Monoclinic Li2PbBr4 from first principles

Li2PbBr4 was modelled from Li2SnI4 (C2/m) by replacing Sn by Pb, then replacing I by Br.

We optimised the atoms and lattice with plane-wave r2SCAN in our DFT code, keeping the symmetry. We then ran the hybrid HSE06 (our DFT code) and the hybrid DD-RSH-CAM+SOC (our DFT code) on the result. For comparison we relaxed it with PBEsol (our DFT code).

Computing times, on virtual CPUs of a shared AMD EPYC server
Method | k-points | One run
r2SCAN (our DFT code) | 6×6×4 | 57 s on 1 CPU
PBEsol (our DFT code) | 6×6×4 | 32 s on 1 CPU
LAK (VASP) | 6×6×4 | not given
TM (VASP) | 6×6×4 | not given
HSE06 (our DFT code) | 4×4×2 | 44 s on 1 CPU
DD-RSH-CAM+SOC (our DFT code) | 4×4×2 | 4.4 min on 2 CPUs
One run is the wall time to compute the 7-atom cell from scratch, at fixed geometry with those k-points, plus any analysis of its bands, orbitals and charges, which differs between methods. One run of DD-RSH-CAM+SOC (our DFT code) leaves out the run for its permittivity.

The formation energy's elemental references include the Br2 molecule. DD-RSH-CAM is a range-separated dielectric-dependent hybrid on PBE, with full exact exchange at short range and a share 1/ε∞ at long range. Its range is here the published mean, and isn't fitted. By the cell's electronic permittivity in r2SCAN, 1/ε∞ is 28.8%.

Property | Method and value
Band gap (eV) | r2SCAN gives 3.47, HSE06 gives 3.90, PBEsol gives 2.79, DD-RSH-CAM+SOC gives 4.47
Formation energy (eV/atom) | r2SCAN gives −1.537, PBEsol gives −1.370
Volume per atom (Å³) | r2SCAN gives 30.50, PBEsol gives 29.20
Mean static permittivity | r2SCAN gives 9.8
Bulk modulus (GPa) | PBEsol gives 9
Harmonic-mean electron mass (m_e) | r2SCAN gives 0.507, PBEsol gives 0.423
Harmonic-mean hole mass (m_e) | r2SCAN gives 1.06, PBEsol gives 0.87
Mean electronic permittivity | r2SCAN gives 3.47, PBEsol gives 3.89
Shear modulus (GPa) | PBEsol gives 4

In r2SCAN the gap is indirect; the valence edge is mainly Br p; the conduction edge is mainly Pb p.

At 0 K, r2SCAN finds no imaginary vibration at the zone centre, though PBEsol finds a vibration that is very soft or unstable.

Monoclinic, C2/m (No. 12), with a = 13.924 Å, b = 4.442 Å, c = 7.112 Å, β = 103.9°
Li 4i (0.3205, 0, 0.409)
Pb 2a (0, 0, 0)
Br 4i (0.1345, 0, 0.411), 4i (0.3719, 0, 0.096)

Li has 4 Br at 2.49 to 2.59 Å; Pb has 6 Br at 3.03 to 3.07 Å.